Hexagonal Ni2PBr from first principles

The starting structure is that of CrTe (P6_3/mmc), with Te replaced by equal parts of P and Br and Cr replaced by Ni in one ordered arrangement.

Method
The geometry is from PBEsol (Quantum ESPRESSO, 45 Ry cutoff) under symmetry constraints. Values from the machine-learned potential SevenNet-0, r2SCAN (our DFT code) and PBE (our DFT code) follow a separate relaxation.

Computing times, on virtual CPUs of a shared Intel Xeon (Granite Rapids) server
Method | k-points | One run
PBEsol (Quantum ESPRESSO) | 14×14×7 | not given
PBE (our DFT code) | 14×14×7 | 19 s on 1 CPU
r2SCAN (our DFT code) | 14×14×7 | 37 s on 1 CPU
HSE06 (our DFT code) | 8×8×4 | 79 s on 2 CPUs
SevenNet-0 | n/a | under 1 s on 1 CPU
One run is the wall time to compute the 4-atom cell from scratch, at fixed geometry with those k-points, plus any analysis of its bands, orbitals and charges, which differs between methods.

A machine-learned potential finds that this structure, once disturbed, distorts and gains at least 123 meV per atom. The density of states is a broadened average over interpolated bands, and can be 20% or more from the value at the Fermi level itself. The properties listed below are for a state with no moment on Ni. The formation energy's elemental references include the Br2 molecule and orthorhombic P. The Fermi velocity is from interpolated bands, which at times puts it 10 to 20% too low.

Structure
data_Ni2PBr
_symmetry_space_group_name_H-M 'P-6m2'
_symmetry_Int_Tables_number 187
_cell_length_a 3.333
_cell_length_b 3.333
_cell_length_c 6.125
_cell_angle_alpha 90
_cell_angle_beta 90
_cell_angle_gamma 120
loop_
_atom_site_label
_atom_site_fract_x
_atom_site_fract_y
_atom_site_fract_z
P1 0.3333 0.6667 0.5
Ni1 0 0 0.3075
Br1 0.6667 0.3333 0

Stability
At 0 K, SevenNet-0 finds it unstable, with imaginary vibration at the zone centre (down to 81i cm⁻¹).

Properties
Method | Formation energy (eV/atom) | Volume per atom (Å³) | Density of states at E_F (states/eV per atom) | Mean Fermi velocity (10⁵ m/s)
PBEsol | −0.244 | 14.73 | 0.89 | 2.7
SevenNet-0 | −0.235 | 15.35 | n/a | n/a
r2SCAN | −0.235 | 15.28 | 0.90 | 2.7
PBE | −0.188 | 15.59 | 0.93 | 2.6

It has no band gap in PBEsol, and the states at the Fermi level are mainly Ni d.